Relaxed structures: Ru2FeNi

Biaxial strain was applied to Ru2FeNi in the (001) plane. Positive strain is tensile. Indices refer to the conventional cell of the ordered crystal (C2/m). The atoms and the rest of the lattice relaxed, so that the only stress is the imposed one.

Ru2FeNi (C2/m), -2.4% biaxial strain in the (001) plane, spin-polarized, relaxed in PBEsol (VASP):
{"group": "C2/m", "cell": {"a": 8.223, "b": 2.529, "c": 4.602, "beta": 99.03}, "sites": [["Fe", "2d", 0, 0.5, 0.5], ["Ni", "2a", 0, 0, 0], ["Ru", "4i", 0.248, 0, 0.7504]]}

Ru2FeNi (C2/m), -1.2% biaxial strain in the (001) plane, spin-polarized, relaxed in PBEsol (VASP):
{"group": "C2/m", "cell": {"a": 8.324, "b": 2.56, "c": 4.56, "beta": 99.62}, "sites": [["Fe", "2d", 0, 0.5, 0.5], ["Ni", "2a", 0, 0, 0], ["Ru", "4i", 0.2478, 0, 0.7502]]}

Ru2FeNi (C2/m), +1.2% biaxial strain in the (001) plane, spin-polarized, relaxed in PBEsol (VASP):
{"group": "C2/m", "cell": {"a": 8.526, "b": 2.623, "c": 4.482, "beta": 100.92}, "sites": [["Fe", "2d", 0, 0.5, 0.5], ["Ni", "2a", 0, 0, 0], ["Ru", "4i", 0.247, 0, 0.7498]]}

Ru2FeNi (C2/m), +2.4% biaxial strain in the (001) plane, spin-polarized, relaxed in PBEsol (VASP):
{"group": "C2/m", "cell": {"a": 8.628, "b": 2.654, "c": 4.445, "beta": 101.64}, "sites": [["Fe", "2d", 0, 0.5, 0.5], ["Ni", "2a", 0, 0, 0], ["Ru", "4i", 0.2463, 0, 0.7493]]}

Ru2FeNi (C2/m), +2.4% biaxial strain in the (001) plane, other dimensions held, spin-polarized, relaxed in PBEsol (VASP):
{"group": "C2/m", "cell": {"a": 8.627, "b": 2.654, "c": 4.523, "beta": 100.49}, "sites": [["Fe", "2d", 0, 0.5, 0.5], ["Ni", "2a", 0, 0, 0], ["Ru", "4i", 0.2471, 0, 0.7505]]}
